Magnetic moments of LuFe4Al8 (I4/mmm)

The starting structure is Materials Project mp-11037.

VASP relaxed the atoms and the lattice in PBE, with PBE PAW potentials (Al, Fe_pv, Lu_3), a 520 eV cutoff, Gaussian smearing of 0.1 eV and 6×6×6 k-points along the computed cell's own vectors. The spins are collinear and spin–orbit coupling is left out, so no moment has an orbital part. An atom's moment is the part within a sphere round it, so the atoms' moments needn't add up to the cell's. In a test, such moments on V to Ni lay typically 0.2 to 0.4 μB from measured ordered moments. In a test, a search of spin orders like the one below ended with antiparallel spins for three in four known antiferromagnets, and with parallel ones for seven in eight ferromagnets.

Computing times, on virtual CPUs of a shared Intel Xeon server
Method | k-points | Work | Runs | Total CPU time
PBE (VASP) | 6×6×6 | 1 cell of 13 atoms, relaxed | 6 | 3.7 h
A total includes any relaxation, mostly from another method's geometry, and further runs for band edges, spin states, other properties or references, whose cells and meshes can differ.

The PBE formation energy is against the pure elements, each relaxed by the same method, and has no fitted corrections. In a test on known compounds, such values lay typically 0.05 eV per atom from measured enthalpies, and over 0.18 in one case of ten. It doesn't show whether the crystal is stable against other compounds.

The crystal is tetragonal, I4/mmm (No. 139), with a = 8.653 Å, c = 5.011 Å. These and the sites are of the conventional cell, and the computed one has 13 atoms.

Element | Site | Position | Spin moment in PBE (μB)
Al | 8i | 0, 0.3393, 0 | −0.02
Al | 8j | 0, 0.2195, 1/2 | −0.02
Fe | 8f | 1/4, 1/4, 1/4 | 1.43
Lu | 2a | 0, 0, 0 | −0.11

Property | Method and value
Net spin moment of the 13-atom cell | PBE gives 5.21 μB
Formation energy | PBE gives −0.426 eV/atom
Volume | PBE gives 14.43 Å³ per atom

In PBE the state given has parallel spins, and no gap or one of under 0.1 eV. Its spins started with sizes of 3 μB on Fe. The crystal was first relaxed from a start with parallel spins, and two other patterns of signs were then tried at that geometry. The first state is the one given. The nearest other had antiparallel spins that cancel, and lay 4 meV per atom of Fe above it. So small a difference leaves the true order open. The relaxation kept the symmetry of the atoms and their starting spins. Any distortions of under 0.02 Å were then averaged out.

The measured lattice constant a is 8.7256 Å (Yanson et al., 1997), while PBE gives 8.653 Å. The measured lattice constant c is 5.0441 Å (Yanson et al., 1997), while PBE gives 5.011 Å. The measured ordered moment of Fe is 1.3 μB (quoted by Grechnev et al., 2014; it includes the orbital moment), while PBE gives 1.43 μB.